Relaxed structures: LiZrIrSn

In LiZrIrSn, every Sn atom was replaced by Si, Ge or Pb. Each began in the structure of LiZrIrSn, and the atoms and the lattice relaxed within its symmetry.

LiZrIrSn (F-43m), relaxed in WC (ABINIT):
{"group": "F-43m", "cell": {"a": 6.432}, "sites": [["Ir", "4b", 0, 0, 0.5], ["Li", "4a", 0, 0, 0], ["Sn", "4d", 0.25, 0.25, 0.75], ["Zr", "4c", 0.25, 0.25, 0.25]]}

LiZrIrSn (F-43m), relaxed in vdW-DF-cx (SIESTA):
{"group": "F-43m", "cell": {"a": 6.452}, "sites": [["Ir", "4b", 0, 0, 0.5], ["Li", "4a", 0, 0, 0], ["Sn", "4d", 0.25, 0.25, 0.75], ["Zr", "4c", 0.25, 0.25, 0.25]]}

LiZrIrSi (F-43m), relaxed in vdW-DF-cx (SIESTA):
{"group": "F-43m", "cell": {"a": 6.187}, "sites": [["Ir", "4b", 0, 0, 0.5], ["Li", "4a", 0, 0, 0], ["Si", "4d", 0.25, 0.25, 0.75], ["Zr", "4c", 0.25, 0.25, 0.25]]}

LiZrIrGe (F-43m), relaxed in WC (ABINIT):
{"group": "F-43m", "cell": {"a": 6.232}, "sites": [["Ge", "4d", 0.25, 0.25, 0.75], ["Ir", "4b", 0, 0, 0.5], ["Li", "4a", 0, 0, 0], ["Zr", "4c", 0.25, 0.25, 0.25]]}

LiZrIrGe (F-43m), relaxed in HSE06 (VASP):
{"group": "F-43m", "cell": {"a": 6.232}, "sites": [["Ge", "4d", 0.25, 0.25, 0.75], ["Ir", "4b", 0, 0, 0.5], ["Li", "4a", 0, 0, 0], ["Zr", "4c", 0.25, 0.25, 0.25]]}

LiZrIrGe (F-43m), relaxed in vdW-DF-cx (SIESTA):
{"group": "F-43m", "cell": {"a": 6.253}, "sites": [["Ge", "4d", 0.25, 0.25, 0.75], ["Ir", "4b", 0, 0, 0.5], ["Li", "4a", 0, 0, 0], ["Zr", "4c", 0.25, 0.25, 0.25]]}

LiZrIrPb (F-43m), relaxed in WC (ABINIT):
{"group": "F-43m", "cell": {"a": 6.522}, "sites": [["Ir", "4b", 0, 0, 0.5], ["Li", "4a", 0, 0, 0], ["Pb", "4d", 0.25, 0.25, 0.75], ["Zr", "4c", 0.25, 0.25, 0.25]]}

LiZrIrPb (F-43m), relaxed in HSE06 (VASP):
{"group": "F-43m", "cell": {"a": 6.514}, "sites": [["Ir", "4b", 0, 0, 0.5], ["Li", "4a", 0, 0, 0], ["Pb", "4d", 0.25, 0.25, 0.75], ["Zr", "4c", 0.25, 0.25, 0.25]]}

LiZrIrPb (F-43m), relaxed in vdW-DF-cx (SIESTA):
{"group": "F-43m", "cell": {"a": 6.54}, "sites": [["Ir", "4b", 0, 0, 0.5], ["Li", "4a", 0, 0, 0], ["Pb", "4d", 0.25, 0.25, 0.75], ["Zr", "4c", 0.25, 0.25, 0.25]]}

LiZrIrPb (F-43m), held on the lattice of LiZrIrSn, relaxed in WC (ABINIT):
{"group": "F-43m", "cell": {"a": 6.432}, "sites": [["Ir", "4b", 0, 0, 0.5], ["Li", "4a", 0, 0, 0], ["Pb", "4d", 0.25, 0.25, 0.75], ["Zr", "4c", 0.25, 0.25, 0.25]]}

LiZrIrPb (F-43m), held on the lattice of LiZrIrSn, relaxed in HSE06 (VASP):
{"group": "F-43m", "cell": {"a": 6.433}, "sites": [["Ir", "4b", 0, 0, 0.5], ["Li", "4a", 0, 0, 0], ["Pb", "4d", 0.25, 0.25, 0.75], ["Zr", "4c", 0.25, 0.25, 0.25]]}

LiZrIrPb (F-43m), held on the lattice of LiZrIrSn, relaxed in vdW-DF-cx (SIESTA):
{"group": "F-43m", "cell": {"a": 6.452}, "sites": [["Ir", "4b", 0, 0, 0.5], ["Li", "4a", 0, 0, 0], ["Pb", "4d", 0.25, 0.25, 0.75], ["Zr", "4c", 0.25, 0.25, 0.25]]}
